Relaxed structures: BaNi2Ge

In BaNi2Ge, one Ge atom in 8 was replaced by Si, As or Sn. All runs used one cell of 32 atoms, in which the atoms and the lattice relaxed.

Si substituting for Ge in BaNi2Ge (P63/mmc), 1 in 8, relaxed in r2SCAN:
{"group": "P-3m1", "cell": {"a": 8.244, "c": 11.096}, "sites": [["Ba", "2d", "1/3", "2/3", 0.75], ["Ba", "6i", 0.1664, 0.3329, 0.2496], ["Ge", "1b", 0, 0, 0.5], ["Ge", "3e", 0, 0.5, 0], ["Ge", "3f", 0, 0.5, 0.5], ["Ni", "2d", "1/3", "2/3", 0.0289], ["Ni", "2d", "1/3", "2/3", 0.4713], ["Ni", "6i", 0.1641, 0.3282, 0.9714], ["Ni", "6i", 0.1667, 0.3334, 0.529], ["Si", "1a", 0, 0, 0]]}

Si substituting for Ge in BaNi2Ge (P63/mmc), 1 in 8, relaxed in PBEsol:
{"group": "P-3m1", "cell": {"a": 8.197, "c": 10.921}, "sites": [["Ba", "2d", "1/3", "2/3", 0.7499], ["Ba", "6i", 0.1664, 0.3328, 0.2495], ["Ge", "1b", 0, 0, 0.5], ["Ge", "3e", 0, 0.5, 0], ["Ge", "3f", 0, 0.5, 0.5], ["Ni", "2d", "1/3", "2/3", 0.0296], ["Ni", "2d", "1/3", "2/3", 0.4701], ["Ni", "6i", 0.1643, 0.3285, 0.9702], ["Ni", "6i", 0.1667, 0.3333, 0.5301], ["Si", "1a", 0, 0, 0]]}

Si substituting for Ge in BaNi2Ge (P63/mmc), 1 in 8, relaxed in HSE06:
{"group": "P-3m1", "cell": {"a": 8.271, "c": 10.973}, "sites": [["Ba", "2d", "1/3", "2/3", 0.7501], ["Ba", "6i", 0.1664, 0.3328, 0.2496], ["Ge", "1b", 0, 0, 0.5], ["Ge", "3e", 0, 0.5, 0], ["Ge", "3f", 0, 0.5, 0.5], ["Ni", "2d", "1/3", "2/3", 0.0305], ["Ni", "2d", "1/3", "2/3", 0.47], ["Ni", "6i", 0.1641, 0.3281, 0.9701], ["Ni", "6i", 0.1667, 0.3333, 0.5304], ["Si", "1a", 0, 0, 0]]}

Si substituting for Ge in BaNi2Ge (P63/mmc), 1 in 8, relaxed in HISS:
{"group": "P-3m1", "cell": {"a": 8.239, "c": 10.923}, "sites": [["Ba", "2d", "1/3", "2/3", 0.7504], ["Ba", "6i", 0.1664, 0.3329, 0.2498], ["Ge", "1b", 0, 0, 0.5], ["Ge", "3e", 0, 0.5, 0], ["Ge", "3f", 0, 0.5, 0.5], ["Ni", "2d", "1/3", "2/3", 0.0312], ["Ni", "2d", "1/3", "2/3", 0.47], ["Ni", "6i", 0.1641, 0.3282, 0.9701], ["Ni", "6i", 0.1667, 0.3333, 0.5308], ["Si", "1a", 0, 0, 0]]}

As substituting for Ge in BaNi2Ge (P63/mmc), 1 in 8, relaxed in r2SCAN:
{"group": "P-3m1", "cell": {"a": 8.26, "c": 11.08}, "sites": [["As", "1a", 0, 0, 0], ["Ba", "2d", "1/3", "2/3", 0.7488], ["Ba", "6i", 0.166, 0.332, 0.2506], ["Ge", "1b", 0, 0, 0.5], ["Ge", "3e", 0, 0.5, 0], ["Ge", "3f", 0, 0.5, 0.5], ["Ni", "2d", "1/3", "2/3", 0.0272], ["Ni", "2d", "1/3", "2/3", 0.47], ["Ni", "6i", 0.1667, 0.3334, 0.5292], ["Ni", "6i", 0.167, 0.334, 0.9704]]}

As substituting for Ge in BaNi2Ge (P63/mmc), 1 in 8, relaxed in PBEsol:
{"group": "P-3m1", "cell": {"a": 8.21, "c": 10.911}, "sites": [["As", "1a", 0, 0, 0], ["Ba", "2d", "1/3", "2/3", 0.7488], ["Ba", "6i", 0.166, 0.332, 0.2508], ["Ge", "1b", 0, 0, 0.5], ["Ge", "3e", 0, 0.5, 0], ["Ge", "3f", 0, 0.5, 0.5], ["Ni", "2d", "1/3", "2/3", 0.0282], ["Ni", "2d", "1/3", "2/3", 0.4691], ["Ni", "6i", 0.1667, 0.3333, 0.5304], ["Ni", "6i", 0.1668, 0.3336, 0.9694]]}

As substituting for Ge in BaNi2Ge (P63/mmc), 1 in 8, relaxed in HSE06:
{"group": "P-3m1", "cell": {"a": 8.287, "c": 10.955}, "sites": [["As", "1a", 0, 0, 0], ["Ba", "2d", "1/3", "2/3", 0.7488], ["Ba", "6i", 0.1657, 0.3314, 0.2508], ["Ge", "1b", 0, 0, 0.5], ["Ge", "3e", 0, 0.5, 0], ["Ge", "3f", 0, 0.5, 0.5], ["Ni", "2d", "1/3", "2/3", 0.0278], ["Ni", "2d", "1/3", "2/3", 0.4686], ["Ni", "6i", 0.1667, 0.3334, 0.5308], ["Ni", "6i", 0.1671, 0.3342, 0.9694]]}

As substituting for Ge in BaNi2Ge (P63/mmc), 1 in 8, relaxed in HISS:
{"group": "P-3m1", "cell": {"a": 8.258, "c": 10.898}, "sites": [["As", "1a", 0, 0, 0], ["Ba", "2d", "1/3", "2/3", 0.7489], ["Ba", "6i", 0.1655, 0.331, 0.2504], ["Ge", "1b", 0, 0, 0.5], ["Ge", "3e", 0, 0.5, 0], ["Ge", "3f", 0, 0.5, 0.5], ["Ni", "2d", "1/3", "2/3", 0.0277], ["Ni", "2d", "1/3", "2/3", 0.4684], ["Ni", "6i", 0.1667, 0.3334, 0.5309], ["Ni", "6i", 0.1672, 0.3343, 0.9691]]}

Sn substituting for Ge in BaNi2Ge (P63/mmc), 1 in 8, relaxed in r2SCAN:
{"group": "P-3m1", "cell": {"a": 8.333, "c": 11.102}, "sites": [["Ba", "2d", "1/3", "2/3", 0.7508], ["Ba", "6i", 0.1682, 0.3363, 0.252], ["Ge", "1b", 0, 0, 0.5], ["Ge", "3e", 0, 0.5, 0], ["Ge", "3f", 0, 0.5, 0.5], ["Ni", "2d", "1/3", "2/3", 0.0311], ["Ni", "2d", "1/3", "2/3", 0.4727], ["Ni", "6i", 0.1666, 0.3332, 0.5282], ["Ni", "6i", 0.1726, 0.3452, 0.9714], ["Sn", "1a", 0, 0, 0]]}

Sn substituting for Ge in BaNi2Ge (P63/mmc), 1 in 8, relaxed in PBEsol:
{"group": "P-3m1", "cell": {"a": 8.286, "c": 10.92}, "sites": [["Ba", "2d", "1/3", "2/3", 0.7508], ["Ba", "6i", 0.1682, 0.3364, 0.2519], ["Ge", "1b", 0, 0, 0.5], ["Ge", "3e", 0, 0.5, 0], ["Ge", "3f", 0, 0.5, 0.5], ["Ni", "2d", "1/3", "2/3", 0.0326], ["Ni", "2d", "1/3", "2/3", 0.4718], ["Ni", "6i", 0.1666, 0.3332, 0.5289], ["Ni", "6i", 0.1725, 0.345, 0.9705], ["Sn", "1a", 0, 0, 0]]}

Sn substituting for Ge in BaNi2Ge (P63/mmc), 1 in 8, relaxed in HSE06:
{"group": "P-3m1", "cell": {"a": 8.359, "c": 10.983}, "sites": [["Ba", "2d", "1/3", "2/3", 0.7513], ["Ba", "6i", 0.1682, 0.3364, 0.2524], ["Ge", "1b", 0, 0, 0.5], ["Ge", "3e", 0, 0.5, 0], ["Ge", "3f", 0, 0.5, 0.5], ["Ni", "2d", "1/3", "2/3", 0.0333], ["Ni", "2d", "1/3", "2/3", 0.4716], ["Ni", "6i", 0.1666, 0.3332, 0.5299], ["Ni", "6i", 0.1725, 0.345, 0.9704], ["Sn", "1a", 0, 0, 0]]}

Sn substituting for Ge in BaNi2Ge (P63/mmc), 1 in 8, relaxed in HISS:
{"group": "P-3m1", "cell": {"a": 8.326, "c": 10.934}, "sites": [["Ba", "2d", "1/3", "2/3", 0.7517], ["Ba", "6i", 0.1682, 0.3365, 0.2528], ["Ge", "1b", 0, 0, 0.5], ["Ge", "3e", 0, 0.5, 0], ["Ge", "3f", 0, 0.5, 0.5], ["Ni", "2d", "1/3", "2/3", 0.0344], ["Ni", "2d", "1/3", "2/3", 0.4717], ["Ni", "6i", 0.1666, 0.3331, 0.5302], ["Ni", "6i", 0.1726, 0.3451, 0.9706], ["Sn", "1a", 0, 0, 0]]}
